Relaxed structures: SnGe2Te3

In SnGe2Te3, one Ge atom in 12 (site 4 of 4) was replaced by Li, C or Ga. All runs used one cell of 36 atoms, in which the atoms and the lattice relaxed.

Li substituting for Ge (site 4 of 4) in SnGe2Te3 (Cm), 1 in 12, relaxed in r2SCAN:
36
Lattice="3.9062 -6.402 0.0152 3.9062 6.402 0.0152 -0.8727 0 21.0848" pbc="T T T"
Te 2.823 -4.297 1.426
Te 2.801 0 1.42
Te 2.823 4.297 1.426
Sn 1.255 -2.114 3.346
Sn 1.255 2.114 3.346
Sn 5.104 0 3.38
Te 3.994 -2.145 5.191
Te 0.097 0 5.163
Te 3.994 2.145 5.191
Sn 2.396 -4.269 7.18
Sn 2.404 0 7.162
Sn 2.396 4.269 7.18
Te 1.227 -2.132 8.95
Te 1.227 2.132 8.95
Te 5.143 0 8.972
Ge 3.372 -2.125 10.798
Ge 7.309 0 10.825
Ge 3.372 2.125 10.798
Te 2.352 -4.269 12.343
Te 2.352 4.269 12.343
Te 2.354 0 12.36
Ge 4.459 -4.319 14.189
Ge 4.568 0 14.217
Ge 4.459 4.319 14.189
Te -0.434 0 15.716
Te 3.518 -2.122 15.764
Te 3.518 2.122 15.764
Li 1.728 0 17.549
Ge 5.634 -2.126 17.583
Ge 5.634 2.126 17.583
Te 0.76 -2.186 19.135
Te 4.636 0 19.133
Te 0.76 2.186 19.135
Ge 2.918 -2.213 20.863
Ge 6.848 0 20.896
Ge 2.918 2.213 20.863

Li substituting for Ge (site 4 of 4) in SnGe2Te3 (Cm), 1 in 12, relaxed in PBEsol:
36
Lattice="3.7367 -6.3534 0.0585 3.7367 6.3534 0.0585 -0.6001 0 20.8327" pbc="T T T"
Te 2.639 -4.253 1.403
Te 2.635 0 1.413
Te 2.639 4.253 1.403
Sn 1.258 -2.099 3.287
Sn 1.258 2.099 3.287
Sn 4.957 0 3.374
Te 0.053 0 5.138
Te 3.785 -2.128 5.204
Te 3.785 2.128 5.204
Sn 2.382 -4.24 7.124
Sn 2.389 0 7.115
Sn 2.382 4.24 7.124
Te 1.178 -2.119 8.942
Te 1.178 2.119 8.942
Te 4.924 0 9.007
Ge 3.429 -2.106 10.708
Ge -0.273 0 10.674
Ge 3.429 2.106 10.708
Te 2.32 -4.232 12.28
Te 2.322 0 12.277
Te 2.32 4.232 12.28
Ge 4.513 -4.265 14.066
Ge 4.619 0 14.088
Ge 4.513 4.265 14.066
Te 3.473 -2.115 15.635
Te -0.287 0 15.583
Te 3.473 2.115 15.635
Li 2.007 0 17.314
Ge 5.674 -2.115 17.394
Ge 5.674 2.115 17.394
Te 0.881 -2.14 18.911
Te 0.881 2.14 18.911
Te 4.6 0 18.961
Ge 3.147 -2.186 20.604
Ge -0.576 0 20.563
Ge 3.147 2.186 20.604

C substituting for Ge (site 4 of 4) in SnGe2Te3 (Cm), 1 in 12, relaxed in r2SCAN:
36
Lattice="3.9613 -6.3665 -0.0053 3.9613 6.3665 -0.0053 -0.9951 0 20.9469" pbc="T T T"
Te 2.863 -4.185 1.305
Te 2.959 0 1.314
Te 2.863 4.185 1.305
Sn 1.211 -2.139 3.307
Sn 5.268 0 3.283
Sn 1.211 2.139 3.307
Te 4.072 -2.111 5.094
Te 0.105 0 5.142
Te 4.072 2.111 5.094
Sn 2.39 -4.246 7.125
Sn 2.39 4.246 7.125
Sn 2.383 0 7.15
Te 1.231 -2.126 8.924
Te 5.19 0 8.919
Te 1.231 2.126 8.924
Ge 3.38 -2.135 10.743
Ge 7.322 0 10.747
Ge 3.38 2.135 10.743
Te 2.354 -4.255 12.342
Te 2.389 0 12.291
Te 2.354 4.255 12.342
Ge 4.473 0 14.11
Ge 4.484 -4.238 14.174
Ge 4.484 4.238 14.174
Te 3.449 -2.132 15.662
Te 3.449 2.132 15.662
Te -0.412 0 15.889
Ge 5.591 -2.233 17.386
Ge 5.591 2.233 17.386
C 1.171 0 17.525
Te 0.685 -1.831 18.827
Te 0.685 1.831 18.827
Te 4.619 0 18.935
Ge 2.885 -2.031 20.602
Ge 2.885 2.031 20.602
Ge 6.752 0 20.683

C substituting for Ge (site 4 of 4) in SnGe2Te3 (Cm), 1 in 12, relaxed in PBEsol:
36
Lattice="3.7654 -6.3245 0.0473 3.7654 6.3245 0.0473 -0.6676 0 20.772" pbc="T T T"
Te 2.678 -4.167 1.321
Te 2.748 0 1.32
Te 2.678 4.167 1.321
Sn 1.229 -2.112 3.273
Sn 5.049 0 3.285
Sn 1.229 2.112 3.273
Te 3.855 -2.101 5.139
Te 0.093 0 5.135
Te 3.855 2.101 5.139
Sn 2.387 -4.213 7.097
Sn 2.394 0 7.113
Sn 2.387 4.213 7.097
Te 1.215 -2.107 8.938
Te 1.215 2.107 8.938
Te 4.99 0 8.994
Ge 3.444 -2.103 10.701
Ge -0.332 0 10.656
Ge 3.444 2.103 10.701
Te 2.351 -4.213 12.306
Te 2.378 0 12.268
Te 2.351 4.213 12.306
Ge 4.527 0 14.045
Ge 4.533 -4.168 14.097
Ge 4.533 4.168 14.097
Te 3.444 -2.093 15.611
Te 3.444 2.093 15.611
Te -0.21 0 15.754
Ge 5.636 -2.211 17.296
Ge 5.636 2.211 17.296
C 1.316 0 17.405
Te 0.869 -1.833 18.687
Te 0.869 1.833 18.687
Te 4.594 0 18.835
Ge 3.106 -2.048 20.446
Ge 3.106 2.048 20.446
Ge 6.745 0 20.576

Ga substituting for Ge (site 4 of 4) in SnGe2Te3 (Cm), 1 in 12, relaxed in r2SCAN:
36
Lattice="3.9197 -6.4015 0.0124 3.9197 6.4015 0.0124 -0.8904 0 21.095" pbc="T T T"
Te 2.84 -4.293 1.424
Te 2.822 0 1.419
Te 2.84 4.293 1.424
Sn 1.263 -2.116 3.35
Sn 5.131 0 3.383
Sn 1.263 2.116 3.35
Te 4.02 -2.144 5.195
Te 0.105 0 5.156
Te 4.02 2.144 5.195
Sn 2.398 -4.269 7.188
Sn 2.408 0 7.166
Sn 2.398 4.269 7.188
Te 1.241 -2.131 8.956
Te 5.146 0 8.983
Te 1.241 2.131 8.956
Ge 3.382 -2.124 10.8
Ge 7.302 0 10.819
Ge 3.382 2.124 10.8
Te 2.355 -4.266 12.351
Te 2.364 0 12.364
Te 2.355 4.266 12.351
Ge 4.465 -4.289 14.195
Ge 4.531 0 14.204
Ge 4.465 4.289 14.195
Te -0.44 0 15.725
Te 3.487 -2.124 15.762
Te 3.487 2.124 15.762
Ga 1.822 0 17.52
Ge 5.614 -2.13 17.573
Ge 5.614 2.13 17.573
Te 4.637 0 19.149
Te 0.728 -2.18 19.155
Te 0.728 2.18 19.155
Ge 2.913 -2.198 20.875
Ge 6.84 0 20.895
Ge 2.913 2.198 20.875

Ga substituting for Ge (site 4 of 4) in SnGe2Te3 (Cm), 1 in 12, relaxed in PBEsol:
36
Lattice="3.7452 -6.3769 0.0632 3.7452 6.3769 0.0632 -0.5767 0 20.8402" pbc="T T T"
Te 2.66 -4.268 1.425
Te 2.659 0 1.417
Te 2.66 4.268 1.425
Sn 1.269 -2.108 3.302
Sn 1.269 2.108 3.302
Sn 4.976 0 3.384
Te 0.07 0 5.143
Te 3.816 -2.132 5.218
Te 3.816 2.132 5.218
Sn 2.395 -4.252 7.132
Sn 2.396 0 7.123
Sn 2.395 4.252 7.132
Te 1.202 -2.127 8.95
Te 1.202 2.127 8.95
Te 4.948 0 9.016
Ge 3.444 -2.111 10.711
Ge -0.285 0 10.66
Ge 3.444 2.111 10.711
Te 2.345 -4.25 12.273
Te 2.352 0 12.287
Te 2.345 4.25 12.273
Ge 4.532 -4.266 14.064
Ge 4.617 0 14.068
Ge 4.532 4.266 14.064
Te 3.497 -2.13 15.627
Te -0.28 0 15.558
Te 3.497 2.13 15.627
Ga 2.041 0 17.313
Ge 5.689 -2.126 17.399
Ge 5.689 2.126 17.399
Te 0.901 -2.159 18.943
Te 0.901 2.159 18.943
Te 4.654 0 18.995
Ge 3.176 -2.183 20.638
Ge 3.176 2.183 20.638
Ge 6.916 0 20.703
